Relaxed structures: NbS

In NbS, one Nb atom in 18 was replaced by Sc, Mn or Au. All runs used one cell of 36 atoms, in which the atoms and the lattice relaxed.

NbS (P-3m1), relaxed in PBEsol (VASP):
{"group": "P-3m1", "cell": {"a": 3.25, "c": 6.603}, "sites": [["Nb", "1a", 0, 0, 0], ["Nb", "1b", 0, 0, 0.5], ["S", "2d", "1/3", "2/3", 0.7499]]}

Sc substituting for Nb in NbS (P-3m1), 1 in 18, relaxed in PBEsol (VASP):
{"group": "R-3m", "cell": {"a": 9.772, "c": 19.835}, "sites": [["Nb", "3b", 0, 0, 0.5], ["Nb", "6c", 0, 0, 0.1664], ["Nb", "6c", 0, 0, 0.3336], ["Nb", "18f", 0, 0.3412, 0], ["Nb", "18g", 0, 0.3333, 0.5], ["S", "18h", 0.1087, 0.5543, 0.5841], ["S", "18h", 0.1106, 0.2211, 0.2489], ["S", "18h", 0.1109, 0.2218, 0.5833], ["Sc", "3a", 0, 0, 0]]}

Mn substituting for Nb in NbS (P-3m1), 1 in 18, spin-polarized, relaxed in PBEsol (VASP):
{"group": "R-3m", "cell": {"a": 9.757, "c": 19.737}, "sites": [["Mn", "3a", 0, 0, 0], ["Nb", "3b", 0, 0, 0.5], ["Nb", "6c", 0, 0, 0.1656], ["Nb", "6c", 0, 0, 0.3333], ["Nb", "18f", 0, 0.3405, 0], ["Nb", "18g", 0, 0.335, 0.5], ["S", "18h", 0.11, 0.22, 0.9191], ["S", "18h", 0.1105, 0.221, 0.249], ["S", "18h", 0.1107, 0.5554, 0.2497]]}

Au substituting for Nb in NbS (P-3m1), 1 in 18, relaxed in PBEsol (VASP):
{"group": "R-3m", "cell": {"a": 9.812, "c": 19.844}, "sites": [["Au", "3a", 0, 0, 0], ["Nb", "3b", 0, 0, 0.5], ["Nb", "6c", 0, 0, 0.1664], ["Nb", "6c", 0, 0, 0.331], ["Nb", "18f", 0, 0.3449, 0], ["Nb", "18g", 0, 0.3271, 0.5], ["S", "18h", 0.1037, 0.5519, 0.5807], ["S", "18h", 0.1101, 0.2202, 0.5849], ["S", "18h", 0.1106, 0.5553, 0.9153]]}
